Relaxed structures: NbC

Superlattices of NbC and VC were built with (110) interfaces. Each has n planes of Nb and then n of V, and n was varied. Each stands free: its atoms and lattice relaxed, so the two kinds of layer share one in-plane lattice. The two pure crystals are given unstrained, in the same structure.

NbC (Fm-3m), relaxed in rMS-RPBEl (VASP):
{"group": "Fm-3m", "cell": {"a": 4.476}, "sites": [["C", "4b", 0, 0, 0.5], ["Nb", "4a", 0, 0, 0]]}

NbC (Fm-3m), relaxed in MS2 (GPAW):
{"group": "Fm-3m", "cell": {"a": 4.461}, "sites": [["C", "4b", 0, 0, 0.5], ["Nb", "4a", 0, 0, 0]]}

NbVC2 (P4/mmm), 1 + 1 superlattice, relaxed in r2SCAN (our DFT code):
{"group": "P4/mmm", "cell": {"a": 3.074, "c": 4.328}, "sites": [["C", "1b", 0, 0, 0.5], ["C", "1c", 0.5, 0.5, 0], ["Nb", "1d", 0.5, 0.5, 0.5], ["V", "1a", 0, 0, 0]]}

NbVC2 (P4/mmm), 1 + 1 superlattice, relaxed in PBEsol (our DFT code):
{"group": "P4/mmm", "cell": {"a": 3.053, "c": 4.297}, "sites": [["C", "1b", 0, 0, 0.5], ["C", "1c", 0.5, 0.5, 0], ["Nb", "1d", 0.5, 0.5, 0.5], ["V", "1a", 0, 0, 0]]}

NbVC2 (P4/mmm), 1 + 1 superlattice, relaxed in LDA (GPAW):
{"group": "P4/mmm", "cell": {"a": 3.031, "c": 4.265}, "sites": [["C", "1b", 0, 0, 0.5], ["C", "1c", 0.5, 0.5, 0], ["Nb", "1d", 0.5, 0.5, 0.5], ["V", "1a", 0, 0, 0]]}

NbVC2 (P4/mmm), 1 + 1 superlattice, relaxed in rMS-RPBEl (VASP):
{"group": "P4/mmm", "cell": {"a": 3.075, "c": 4.329}, "sites": [["C", "1b", 0, 0, 0.5], ["C", "1c", 0.5, 0.5, 0], ["Nb", "1d", 0.5, 0.5, 0.5], ["V", "1a", 0, 0, 0]]}

NbVC2 (P4/mmm), 1 + 1 superlattice, relaxed in MS2 (GPAW):
{"group": "P4/mmm", "cell": {"a": 3.066, "c": 4.32}, "sites": [["C", "1b", 0, 0, 0.5], ["C", "1c", 0.5, 0.5, 0], ["Nb", "1d", 0.5, 0.5, 0.5], ["V", "1a", 0, 0, 0]]}

NbVC2 (P4/mmm), 1 + 1 superlattice, relaxed in HISS (our DFT code):
{"group": "P4/mmm", "cell": {"a": 3.038, "c": 4.279}, "sites": [["C", "1b", 0, 0, 0.5], ["C", "1c", 0.5, 0.5, 0], ["Nb", "1d", 0.5, 0.5, 0.5], ["V", "1a", 0, 0, 0]]}

NbVC2 (P4/mmm), 1 + 1 superlattice, relaxed in HSE06 (our DFT code):
{"group": "P4/mmm", "cell": {"a": 3.05, "c": 4.297}, "sites": [["C", "1b", 0, 0, 0.5], ["C", "1c", 0.5, 0.5, 0], ["Nb", "1d", 0.5, 0.5, 0.5], ["V", "1a", 0, 0, 0]]}

NbVC2 (Pmmn), 2 + 2 superlattice, relaxed in PBEsol (our DFT code):
{"group": "Pmmn", "origin": 2, "cell": {"a": 3.041, "b": 4.315, "c": 6.062}, "sites": [["C", "2b", 0.25, 0.75, 0.1112], ["C", "2b", 0.25, 0.75, 0.635], ["Nb", "2a", 0.25, 0.25, 0.6336], ["V", "2a", 0.25, 0.25, 0.1197]]}

NbVC2 (Pmmn), 2 + 2 superlattice, relaxed in rMS-RPBEl (VASP):
{"group": "Pmmn", "origin": 2, "cell": {"a": 3.066, "b": 4.343, "c": 6.104}, "sites": [["C", "2b", 0.25, 0.75, 0.1124], ["C", "2b", 0.25, 0.75, 0.6348], ["Nb", "2a", 0.25, 0.25, 0.6334], ["V", "2a", 0.25, 0.25, 0.1187]]}

NbVC2 (Pmmn), 2 + 2 superlattice, relaxed in HISS (our DFT code):
{"group": "Pmmn", "origin": 2, "cell": {"a": 3.025, "b": 4.296, "c": 6.039}, "sites": [["C", "2b", 0.25, 0.75, 0.1108], ["C", "2b", 0.25, 0.75, 0.6349], ["Nb", "2a", 0.25, 0.25, 0.635], ["V", "2a", 0.25, 0.25, 0.1176]]}

NbVC2 (Pmmn), 2 + 2 superlattice, relaxed in HSE06 (our DFT code):
{"group": "Pmmn", "origin": 2, "cell": {"a": 3.037, "b": 4.313, "c": 6.064}, "sites": [["C", "2b", 0.25, 0.75, 0.111], ["C", "2b", 0.25, 0.75, 0.6348], ["Nb", "2a", 0.25, 0.25, 0.6347], ["V", "2a", 0.25, 0.25, 0.1178]]}

NbVC2 (Pmmm), 3 + 3 superlattice, relaxed in PBEsol (our DFT code):
{"group": "Pmmm", "cell": {"a": 3.036, "b": 4.327, "c": 9.084}, "sites": [["C", "1b", 0.5, 0, 0], ["C", "1g", 0, 0.5, 0.5], ["C", "2r", 0, 0.5, 0.1534], ["C", "2s", 0.5, 0, 0.3209], ["Nb", "1c", 0, 0, 0.5], ["Nb", "2t", 0.5, 0.5, 0.3231], ["V", "1f", 0.5, 0.5, 0], ["V", "2q", 0, 0, 0.1577]]}

NbVC2 (Pmmm), 3 + 3 superlattice, relaxed in rMS-RPBEl (VASP):
{"group": "Pmmm", "cell": {"a": 3.059, "b": 4.356, "c": 9.15}, "sites": [["C", "1b", 0.5, 0, 0], ["C", "1g", 0, 0.5, 0.5], ["C", "2r", 0, 0.5, 0.1541], ["C", "2s", 0.5, 0, 0.3218], ["Nb", "1c", 0, 0, 0.5], ["Nb", "2t", 0.5, 0.5, 0.3235], ["V", "1f", 0.5, 0.5, 0], ["V", "2q", 0, 0, 0.1597]]}

NbVC2 (Pmmm), 3 + 3 superlattice, relaxed in HISS (our DFT code):
{"group": "Pmmm", "cell": {"a": 3.024, "b": 4.31, "c": 9.029}, "sites": [["C", "1b", 0.5, 0, 0], ["C", "1g", 0, 0.5, 0.5], ["C", "2r", 0, 0.5, 0.1526], ["C", "2s", 0.5, 0, 0.3206], ["Nb", "1c", 0, 0, 0.5], ["Nb", "2t", 0.5, 0.5, 0.3217], ["V", "1f", 0.5, 0.5, 0], ["V", "2q", 0, 0, 0.1569]]}

NbVC2 (Pmmm), 3 + 3 superlattice, relaxed in HSE06 (our DFT code):
{"group": "Pmmm", "cell": {"a": 3.035, "b": 4.326, "c": 9.071}, "sites": [["C", "1b", 0.5, 0, 0], ["C", "1g", 0, 0.5, 0.5], ["C", "2r", 0, 0.5, 0.153], ["C", "2s", 0.5, 0, 0.3207], ["Nb", "1c", 0, 0, 0.5], ["Nb", "2t", 0.5, 0.5, 0.3224], ["V", "1f", 0.5, 0.5, 0], ["V", "2q", 0, 0, 0.1573]]}

NbVC2 (Pmmn), 4 + 4 superlattice, relaxed in r2SCAN (our DFT code):
{"group": "Pmmn", "origin": 2, "cell": {"a": 3.055, "b": 4.361, "c": 12.186}, "sites": [["C", "2b", 0.25, 0.75, 0.1735], ["C", "2b", 0.25, 0.75, 0.4339], ["C", "2b", 0.25, 0.75, 0.7007], ["C", "2b", 0.25, 0.75, 0.9401], ["Nb", "2a", 0.25, 0.25, 0.4338], ["Nb", "2a", 0.25, 0.25, 0.6982], ["V", "2a", 0.25, 0.25, 0.177], ["V", "2a", 0.25, 0.25, 0.9431]]}

NbVC2 (Pmmn), 4 + 4 superlattice, relaxed in PBEsol (our DFT code):
{"group": "Pmmn", "origin": 2, "cell": {"a": 3.035, "b": 4.33, "c": 12.101}, "sites": [["C", "2b", 0.25, 0.75, 0.1731], ["C", "2b", 0.25, 0.75, 0.434], ["C", "2b", 0.25, 0.75, 0.701], ["C", "2b", 0.25, 0.75, 0.94], ["Nb", "2a", 0.25, 0.25, 0.4335], ["Nb", "2a", 0.25, 0.25, 0.6981], ["V", "2a", 0.25, 0.25, 0.1775], ["V", "2a", 0.25, 0.25, 0.9433]]}

NbVC2 (Pmmn), 4 + 4 superlattice, relaxed in rMS-RPBEl (VASP):
{"group": "Pmmn", "origin": 2, "cell": {"a": 3.058, "b": 4.359, "c": 12.188}, "sites": [["C", "2b", 0.25, 0.75, 0.1739], ["C", "2b", 0.25, 0.75, 0.4342], ["C", "2b", 0.25, 0.75, 0.7004], ["C", "2b", 0.25, 0.75, 0.9399], ["Nb", "2a", 0.25, 0.25, 0.4339], ["Nb", "2a", 0.25, 0.25, 0.6975], ["V", "2a", 0.25, 0.25, 0.1782], ["V", "2a", 0.25, 0.25, 0.9429]]}

NbVC2 (Pmmn), 4 + 4 superlattice, relaxed in HISS (our DFT code):
{"group": "Pmmn", "origin": 2, "cell": {"a": 3.017, "b": 4.315, "c": 12.044}, "sites": [["C", "2b", 0.25, 0.75, 0.1723], ["C", "2b", 0.25, 0.75, 0.4337], ["C", "2b", 0.25, 0.75, 0.7016], ["C", "2b", 0.25, 0.75, 0.9402], ["Nb", "2a", 0.25, 0.25, 0.4336], ["Nb", "2a", 0.25, 0.25, 0.6988], ["V", "2a", 0.25, 0.25, 0.1769], ["V", "2a", 0.25, 0.25, 0.9429]]}

NbVC2 (Pmmn), 4 + 4 superlattice, relaxed in HSE06 (our DFT code):
{"group": "Pmmn", "origin": 2, "cell": {"a": 3.03, "b": 4.33, "c": 12.094}, "sites": [["C", "2b", 0.25, 0.75, 0.1728], ["C", "2b", 0.25, 0.75, 0.4338], ["C", "2b", 0.25, 0.75, 0.7014], ["C", "2b", 0.25, 0.75, 0.9401], ["Nb", "2a", 0.25, 0.25, 0.4338], ["Nb", "2a", 0.25, 0.25, 0.6982], ["V", "2a", 0.25, 0.25, 0.177], ["V", "2a", 0.25, 0.25, 0.9431]]}

VC (Fm-3m), relaxed in r2SCAN (our DFT code):
{"group": "Fm-3m", "cell": {"a": 4.144}, "sites": [["C", "4b", 0, 0, 0.5], ["V", "4a", 0, 0, 0]]}

VC (Fm-3m), relaxed in rMS-RPBEl (VASP):
{"group": "Fm-3m", "cell": {"a": 4.155}, "sites": [["C", "4b", 0, 0, 0.5], ["V", "4a", 0, 0, 0]]}

VC (Fm-3m), relaxed in MS2 (GPAW):
{"group": "Fm-3m", "cell": {"a": 4.151}, "sites": [["C", "4b", 0, 0, 0.5], ["V", "4a", 0, 0, 0]]}

VC (Fm-3m), relaxed in HISS (our DFT code):
{"group": "Fm-3m", "cell": {"a": 4.086}, "sites": [["C", "4b", 0, 0, 0.5], ["V", "4a", 0, 0, 0]]}

VC (Fm-3m), relaxed in HSE06 (our DFT code):
{"group": "Fm-3m", "cell": {"a": 4.108}, "sites": [["C", "4b", 0, 0, 0.5], ["V", "4a", 0, 0, 0]]}
